CrNi6Sn (P4/mmm)

The starting structure is a calculated one, made by putting other elements into a structure from the Materials Project or the Crystallography Open Database and relaxing it with the learned potential PET-OMat.

We optimised the atoms and lattice with plane-wave PBEsol in VASP, keeping the symmetry. We then ran mBEEF (VASP) on the result. For comparison we relaxed it with the machine-learned potential PET-OMat-S.

Computing times, on virtual CPUs of a shared Intel Xeon server
Method | k-points | One run
PBEsol (VASP) | 11×11×5 | not given
mBEEF (VASP) | 11×11×5 | not given
r2SCAN (VASP) | 11×11×5 | not given
PET-OMat-S | n/a | under 1 s on 1 CPU
PBEsol+DMFT (w2dynamics) | 14×14×6 | 15 min on 16 CPUs
One run is the wall time to compute the 8-atom cell from scratch, at fixed geometry with those k-points, plus any analysis of its bands, orbitals and charges, which differs between methods. DMFT's k-points and times are for primitive cells, which can have fewer atoms, and one run covers its bands and all the iterations of its loop.

The anisotropy is the energy with the spins across an axis, as a mean over such directions, less that with them along it. Here that axis is the crystal's main axis of symmetry. It is the spin-orbit part alone, with no dipolar or shape energy, for a perfectly ordered crystal at 0 K, from the magnetic force theorem on a finer k-mesh than the one listed (in the first method, 18×18×9). In tests on 17 metals, PBEsol gave the measured sign for 16, but came within a factor of two for only 10. mBEEF is a meta-GGA that was fitted to molecules, solids and adsorption together. The spins were started parallel, and another order may lie lower. The k-mesh alone can make changes of about 3% in the density of states, so its trend here is hardly resolved.

The crystal is tetragonal (P4/mmm). Its primitive cell in POSCAR format:
CrNi6Sn
1.0
0 2.5385 -2.5385
0 2.5385 2.5385
7.1548 0 0
Cr Ni Sn
1 6 1
Direct
0 0 0
0.5 0.5 0
0.5 0.5 0.5
0 0.5 0.2325
0 0.5 0.7675
0.5 0 0.2325
0.5 0 0.7675
0 0 0.5

Property | Method and value
Formation energy (eV/atom) | PBEsol gives −0.108, PET-OMat-S gives −0.083
Spin moment per atom (μB) | PBEsol gives 0.23, mBEEF gives 0.47
Volume per atom (Å³) | PBEsol gives 11.53, PET-OMat-S gives 11.99
Magnetocrystalline anisotropy (positive for an easy axis), in meV/atom | PBEsol gives 0.003

It has no band gap in PBEsol, and the states at the Fermi level are mainly Ni d and Cr d. Dynamical mean-field theory (PBEsol+DMFT in w2dynamics; U = 4.5 eV and J = 0.7 eV on Cr d; U = 8.5 eV and J = 0.93 eV on Ni d) describes the paramagnet at 600 K. Such results depend on U and J. The paramagnet is a metal whose carriers scatter strongly off the large moments of Cr, so no mass enhancement is given. It has unscreened d moments of up to 2.2 μB.

At 0 K, PET-OMat-S finds no imaginary vibration in a supercell of 32 atoms.